Relaxed structures: ScTiCu4In2

The Ti and In atoms of ScTiCu4In2 were arranged in different patterns on the sites that they share. All patterns used one cell of 16 atoms with 6 of these sites, and the atoms and the lattice relaxed.

ScTiCu4In2 (P4/mmm), P4/mmm order with 100% unlike pairs, relaxed in r2SCAN (VASP):
{"group": "P4/mmm", "cell": {"a": 4.43, "c": 6.32}, "sites": [["Cu", "4i", 0, 0.5, 0.2614], ["In", "1b", 0, 0, 0.5], ["In", "1c", 0.5, 0.5, 0], ["Sc", "1a", 0, 0, 0], ["Ti", "1d", 0.5, 0.5, 0.5]]}

ScTiCu4In2 (P4/mmm), P4/mmm order with 100% unlike pairs, relaxed in PBEsol (Quantum ESPRESSO):
{"group": "P4/mmm", "cell": {"a": 4.391, "c": 6.261}, "sites": [["Cu", "4i", 0, 0.5, 0.2604], ["In", "1b", 0, 0, 0.5], ["In", "1c", 0.5, 0.5, 0], ["Sc", "1a", 0, 0, 0], ["Ti", "1d", 0.5, 0.5, 0.5]]}

ScTiCu4In2 (P4/mmm), P4/mmm order with 67% unlike pairs, relaxed in r2SCAN (VASP):
{"group": "P4/mmm", "cell": {"a": 4.274, "c": 7.04}, "sites": [["Cu", "4i", 0, 0.5, 0.2621], ["In", "1c", 0.5, 0.5, 0], ["In", "1d", 0.5, 0.5, 0.5], ["Sc", "1a", 0, 0, 0], ["Ti", "1b", 0, 0, 0.5]]}

ScTiCu4In2 (P4/mmm), P4/mmm order with 67% unlike pairs, relaxed in PBEsol (Quantum ESPRESSO):
{"group": "P4/mmm", "cell": {"a": 4.22, "c": 7.015}, "sites": [["Cu", "4i", 0, 0.5, 0.2608], ["In", "1c", 0.5, 0.5, 0], ["In", "1d", 0.5, 0.5, 0.5], ["Sc", "1a", 0, 0, 0], ["Ti", "1b", 0, 0, 0.5]]}

ScTiCu4In2 (I4mm), relaxed in PBEsol (Quantum ESPRESSO):
{"group": "I4mm", "cell": {"a": 6.355, "c": 12.345}, "sites": [["Cu", "8c", 0.2258, 0.2258, 0.1215], ["Cu", "8c", 0.2475, 0.2475, 0.8782], ["In", "2a", 0, 0, 0.5011], ["In", "2a", 0, 0, 0.7466], ["In", "4b", 0, 0.5, 0.2532], ["Sc", "4b", 0, 0.5, 0.0009], ["Ti", "2a", 0, 0, 0.2508], ["Ti", "2a", 0, 0, 0.9946]]}

ScTiCu4In2 (P4/mmm), P4/mmm order with 33% unlike pairs, relaxed in r2SCAN (VASP):
{"group": "P4/mmm", "cell": {"a": 4.598, "c": 6.114}, "sites": [["Cu", "4i", 0, 0.5, 0.2266], ["In", "1b", 0, 0, 0.5], ["In", "1d", 0.5, 0.5, 0.5], ["Sc", "1a", 0, 0, 0], ["Ti", "1c", 0.5, 0.5, 0]]}

ScTiCu4In2 (P4/mmm), P4/mmm order with 33% unlike pairs, relaxed in PBEsol (Quantum ESPRESSO):
{"group": "P4/mmm", "cell": {"a": 4.556, "c": 6.053}, "sites": [["Cu", "4i", 0, 0.5, 0.2269], ["In", "1b", 0, 0, 0.5], ["In", "1d", 0.5, 0.5, 0.5], ["Sc", "1a", 0, 0, 0], ["Ti", "1c", 0.5, 0.5, 0]]}
